Relaxed structures: Mg2SeTe

One point defect at a time was put into Mg2SeTe: Mg vacancy (next to 1 Se and 3 Te); Se-on-Te antisite. The perfect cell has 32 atoms. Its lattice was held, and the atoms relaxed.

A neutral Mg vacancy (next to 1 Se and 3 Te) in Mg2SeTe (Pmn21), 32-atom cell, relaxed in r2SCAN (VASP):
31
Lattice="0 7.6425 -7.0996 0 -7.6425 -7.0996 -8.7611 0 7.0996" pbc="T T T"
Mg 0 3.349 -10.793
Mg -2.023 -0.808 -10.492
Te -4.345 0.657 -9.884
Te 0 0.789 -9.566
Mg -2.107 -3.346 -7.194
Mg -4.304 0.988 -7.164
Mg -2.052 4.312 -7.177
Mg 0 0.622 -6.784
Se -4.414 -4.288 -6.265
Se -4.347 3.354 -6.265
Se 0 -4.341 -6.218
Te -7.337 -0.7 -6.195
Te -2.397 -0.731 -6.221
Se 0 3.101 -6.191
Te -1.424 6.942 -6.195
Mg -4.378 -4.308 -3.64
Mg 0 3.188 -3.592
Mg -4.383 3.335 -3.64
Mg -6.738 -0.808 -3.393
Mg -2.117 -0.783 -3.442
Te -4.416 0.657 -2.785
Se -6.581 -3.275 -2.704
Se -2.199 -3.247 -2.67
Se -6.562 4.395 -2.67
Se -2.18 4.368 -2.704
Te 0 0.655 -2.588
Mg -6.654 -3.346 -0.094
Mg -4.457 0.988 -0.064
Mg -6.709 4.312 -0.078
Te -6.364 -0.731 0.879
Mg -6.644 -0.783 3.658

A neutral Mg vacancy (next to 1 Se and 3 Te) in Mg2SeTe (Pmn21), 32-atom cell, relaxed in PBEsol (VASP):
31
Lattice="0 7.6348 -7.0609 0 -7.6348 -7.0609 -8.7587 0 7.0609" pbc="T T T"
Mg 0 3.342 -10.753
Mg -2.016 -0.801 -10.433
Te -4.349 0.654 -9.837
Te 0 0.802 -9.502
Mg -2.096 -3.342 -7.154
Mg -4.361 0.975 -7.106
Mg -2.053 4.314 -7.136
Mg 0 0.623 -6.717
Se 0 -4.415 -6.221
Se -4.405 -4.271 -6.238
Te -7.335 -0.678 -6.181
Te -2.406 -0.73 -6.193
Se 0 3.109 -6.151
Se -4.353 3.364 -6.238
Te -1.424 6.957 -6.181
Mg -4.374 -4.303 -3.62
Mg 0 3.183 -3.562
Mg -4.385 3.332 -3.62
Mg -6.743 -0.801 -3.372
Mg -2.106 -0.781 -3.419
Te -4.41 0.654 -2.776
Se -6.579 -3.273 -2.697
Se -2.19 -3.25 -2.665
Se -6.569 4.385 -2.665
Se -2.18 4.362 -2.697
Te 0 0.658 -2.52
Mg -6.663 -3.342 -0.093
Mg -6.705 4.314 -0.075
Mg -4.398 0.975 -0.045
Te -6.353 -0.73 0.868
Mg -6.653 -0.781 3.642

A neutral Se-on-Te antisite in Mg2SeTe (Pmn21), 32-atom cell, relaxed in r2SCAN (VASP):
32
Lattice="0 7.6425 -7.0996 0 -7.6425 -7.0996 -8.7611 0 7.0996" pbc="T T T"
Mg 0 3.169 -10.676
Mg -2.072 -0.683 -10.452
Te -4.374 0.71 -9.755
Se 0 0.711 -9.753
Mg -2.174 -3.333 -7.184
Mg 0 0.771 -7.157
Mg -2.193 4.339 -7.191
Mg 0 -6.88 -6.997
Mg -4.397 0.771 -6.967
Se 0 3.215 -6.3
Se -4.38 -4.392 -6.243
Se 0 -4.431 -6.199
Te -2.168 -0.702 -6.248
Se -4.381 3.25 -6.243
Te -6.585 -0.708 -6.147
Mg 0 3.31 -3.68
Mg -4.407 -4.305 -3.631
Mg -4.354 3.338 -3.631
Mg -2.187 -0.793 -3.461
Mg -6.689 -0.683 -3.352
Se -2.179 -3.272 -2.702
Se -6.607 -3.202 -2.697
Te -4.388 0.71 -2.655
Te 0 0.706 -2.669
Se -6.582 4.37 -2.702
Se -2.154 4.441 -2.697
Mg -6.587 -3.333 -0.085
Mg -6.568 4.339 -0.092
Mg -4.365 0.771 0.132
Te -6.593 -0.702 0.851
Te -2.176 -0.708 0.952
Mg -6.574 -0.793 3.639

A neutral Se-on-Te antisite in Mg2SeTe (Pmn21), 32-atom cell, relaxed in PBEsol (VASP):
32
Lattice="0 7.6348 -7.0609 0 -7.6348 -7.0609 -8.7587 0 7.0609" pbc="T T T"
Mg 0 3.168 -10.617
Mg -2.074 -0.68 -10.373
Te -4.378 0.715 -9.704
Se 0 0.717 -9.702
Mg -2.194 4.335 -7.155
Mg -2.172 -3.338 -7.148
Mg 0 0.772 -7.11
Mg 0 -6.877 -6.95
Mg -4.399 0.769 -6.917
Se 0 3.219 -6.275
Se -4.379 -4.383 -6.215
Se 0 -4.423 -6.168
Te -2.168 -0.707 -6.224
Se -4.38 3.252 -6.215
Te -6.584 -0.714 -6.107
Mg 0 3.31 -3.666
Mg -4.408 -4.297 -3.613
Mg -4.351 3.338 -3.613
Mg -2.185 -0.792 -3.438
Mg -6.685 -0.68 -3.312
Se -2.179 -3.273 -2.696
Se -6.606 -3.203 -2.689
Te 0 0.711 -2.659
Se -6.58 4.362 -2.696
Se -2.153 4.432 -2.689
Te -4.381 0.715 -2.643
Mg -6.587 -3.338 -0.087
Mg -6.565 4.335 -0.094
Mg -4.359 0.769 0.144
Te -6.591 -0.707 0.837
Te -2.175 -0.714 0.954
Mg -6.574 -0.792 3.623
